Relaxed structures: BaCuCoAs2

Biaxial strain was applied to BaCuCoAs2 in the (001) plane. Positive strain is tensile. The atoms and the rest of the lattice relaxed, so that the only stress is the imposed one.

BaCuCoAs2 (I-4m2), spin-polarized, relaxed in PBE (VASP):
{"group": "I-4m2", "cell": {"a": 4.133, "c": 12.185}, "sites": [["As", "4e", 0, 0, 0.3503], ["Ba", "2a", 0, 0, 0], ["Co", "2c", 0, 0.5, 0.25], ["Cu", "2d", 0, 0.5, 0.75]]}

BaCuCoAs2 (I-4m2), -1% biaxial strain in the (001) plane, spin-polarized, relaxed in PBE (VASP):
{"group": "I-4m2", "cell": {"a": 4.092, "c": 12.358}, "sites": [["As", "4e", 0, 0, 0.3509], ["Ba", "2a", 0, 0, 0], ["Co", "2c", 0, 0.5, 0.25], ["Cu", "2d", 0, 0.5, 0.75]]}

BaCuCoAs2 (I-4m2), -2% biaxial strain in the (001) plane, spin-polarized, relaxed in PBE (VASP):
{"group": "I-4m2", "cell": {"a": 4.05, "c": 12.539}, "sites": [["As", "4e", 0, 0, 0.3513], ["Ba", "2a", 0, 0, 0], ["Co", "2c", 0, 0.5, 0.25], ["Cu", "2d", 0, 0.5, 0.75]]}

BaCuCoAs2 (I-4m2), -3% biaxial strain in the (001) plane, spin-polarized, relaxed in PBE (VASP):
{"group": "I-4m2", "cell": {"a": 4.009, "c": 12.729}, "sites": [["As", "4e", 0, 0, 0.3517], ["Ba", "2a", 0, 0, 0], ["Co", "2c", 0, 0.5, 0.25], ["Cu", "2d", 0, 0.5, 0.75]]}

BaCuCoAs2 (I-4m2), -3% biaxial strain in the (001) plane, other dimensions held, spin-polarized, relaxed in PBE (VASP):
{"group": "I-4m2", "cell": {"a": 4.009, "c": 12.185}, "sites": [["As", "4e", 0, 0, 0.354], ["Ba", "2a", 0, 0, 0], ["Co", "2c", 0, 0.5, 0.25], ["Cu", "2d", 0, 0.5, 0.75]]}
